CdNiGe2O4 (Cm)

CdNiGe2O4 was built from MgSnGe2O4 (Cm; itself made from SnO by substitution) by replacing Mg by Cd, then replacing Sn by Ni.

How was it computed?
VASP relaxed the cell in rev-vdW-DF2, with PBE PAW potentials (O, Ni, Ge_d, Cd), a 520 eV cutoff, Gaussian smearing of 0.1 eV.

Computing times, on virtual CPUs of a shared server
Method | k-points | One run
rev-vdW-DF2 (VASP) | 11×11×4 | 3.8 min on 8 CPUs
One run is the wall time to compute the 8-atom cell from scratch, at fixed geometry with those k-points, plus any analysis of its bands, orbitals and charges, which differs between methods.

An atom moved by 0.8 Å as the cell relaxed, so its bonds may not be those that it was built with. A machine-learned potential finds that this structure, once disturbed, distorts and gains at least 46 meV per atom. The density of states is a broadened average over interpolated bands, and can be 20% or more from the value at the Fermi level itself. rev-vdW-DF2 often misses the gap of magnetic compounds like this one. The spins were started parallel, and another order may lie lower.

Where are the atoms?
Monoclinic, Cm (No. 8), with a = 4.736 Å, b = 4.278 Å, c = 9.774 Å, β = 92.0°
O 2a (0.203, 0, 0.959), 2a (0.810, 0, 0.494), 2a (0.714, 0, 0.795), 2a (0.256, 0, 0.325)
Cd 2a (0.728, 0, 0.251)
Ge 2a (0.804, 0, 0.983), 2a (0.209, 0, 0.516)
Ni 2a (0.277, 0, 0.758)

What does the calculation predict?
Formation energy (eV/atom): rev-vdW-DF2 gives −1.051
Spin moment per atom (μB): rev-vdW-DF2 gives 0.19
Volume per atom (Å³): rev-vdW-DF2 gives 12.37
Density of states at E_F (states/eV per atom): rev-vdW-DF2 gives 0.29

It has no band gap in rev-vdW-DF2, and the states at the Fermi level are mainly Ni d and O p.